CaTbMn2O6 (Pmn21)

The starting structure is Materials Project mp-1227156.

Method
VASP relaxed the atoms and the lattice in PBE+U, with PBE PAW potentials (O, Ca_pv, Mn_pv, Tb_3), a 520 eV cutoff, Gaussian smearing of 0.05 eV, U = 3.9 eV on Mn d and 3×4×4 k-points along the computed cell's own vectors. r2SCAN was run once at that geometry, with no U, from the same starting spins. The spins are collinear and spin–orbit coupling is left out, so no moment has an orbital part. An atom's moment is the part within a sphere round it, so the atoms' moments needn't add up to the cell's. In a test, such moments on V to Ni lay typically 0.2 to 0.4 μB from measured ordered moments. In a test, a search of spin orders like the one below ended with antiparallel spins for three in four known antiferromagnets, and with parallel ones for seven in eight ferromagnets.

Computing times, on virtual CPUs of a shared Intel Xeon server
Method | k-points | Work | Runs | Total CPU time
PBE+U (VASP) | 3×4×4 | 1 cell of 20 atoms, relaxed | 6 | 80 min
r2SCAN (VASP) | 3×4×4 | 1 cell of 20 atoms, fixed geometry | 1 | 32 min
A total includes any relaxation, mostly from another method's geometry, and further runs for band edges, spin states, other properties or references, whose cells and meshes can differ.

The 4f electrons of Tb are frozen in the core, as in Tb³⁺, so no computed moment includes theirs. By Hund's rules the free ion has 9 μB, from spin and orbit together, and a crystal's field can lower that. In a metal, r2SCAN tends to overstate moments. The PBE+U formation energy is against the pure elements, each relaxed by the same method but with no U on Mn. It includes the fitted corrections of Wang et al. (2021) that the Materials Project uses: −0.687 eV for each O and −1.668 eV for each Mn. In a test on known compounds, such values lay typically 0.05 eV per atom from measured enthalpies, and over 0.18 in one case of ten. It doesn't show whether the crystal is stable against other compounds.

Structure
The crystal is orthorhombic (Pmn21). Its 20-atom cell in extended XYZ format, in Å:
20
Lattice="7.5596 0 0 0 5.5525 0 0 0 5.356" pbc="T T T"
O 2.26 5.268 1.063
O 5.319 2.55 1.561
O 6.021 3.002 4.239
O 1.52 0.285 3.741
O 1.539 3.002 4.239
O 6.04 0.285 3.741
O 5.3 5.268 1.063
O 2.241 2.55 1.561
O 3.78 4.31 3.21
O 3.78 1.557 4.896
O 0 3.996 2.218
O 0 1.243 0.532
Ca 3.78 1.094 2.618
Ca 0 4.459 5.296
Mn 1.89 1.366 0.004
Mn 5.67 4.187 2.682
Mn 5.67 1.366 0.004
Mn 1.89 4.187 2.682
Tb 3.78 3.816 0.088
Tb 0 1.737 2.766

Spin moments in μB, without the 4f electrons of Tb, in the same order of atoms:
PBE+U: −0.06 −0.06 −0.06 −0.06 −0.06 −0.06 −0.06 −0.06 −0.07 −0.07 −0.07 −0.07 0.01 0.01 3.62 3.62 3.62 3.62 0.02 0.02
r2SCAN: 0.01 0.00 0.00 0.01 0.00 0.01 0.01 0.00 0.00 0.00 0.00 0.00 0.01 0.01 3.39 3.39 3.39 3.39 0.02 0.02

Results
Property | Method and value
Net spin moment of the 20-atom cell, without the 4f electrons of Tb | PBE+U gives 14.00 μB, r2SCAN gives 14.00 μB
Formation energy | PBE+U gives −2.793 eV/atom
Volume | PBE+U gives 11.24 Å³ per atom

In PBE+U the state given has parallel spins, and no gap or one of under 0.1 eV. Its spins started with sizes of 5 μB on Mn. The crystal was first relaxed from a start with parallel spins, and two other patterns of signs were then tried at that geometry. The first state is the one given. The nearest other had antiparallel spins that cancel, and lay 46 meV per atom of Mn above it. An order that wasn't tried may lie lower. The relaxation kept the symmetry of the atoms and their starting spins. Any distortions of under 0.02 Å were then averaged out.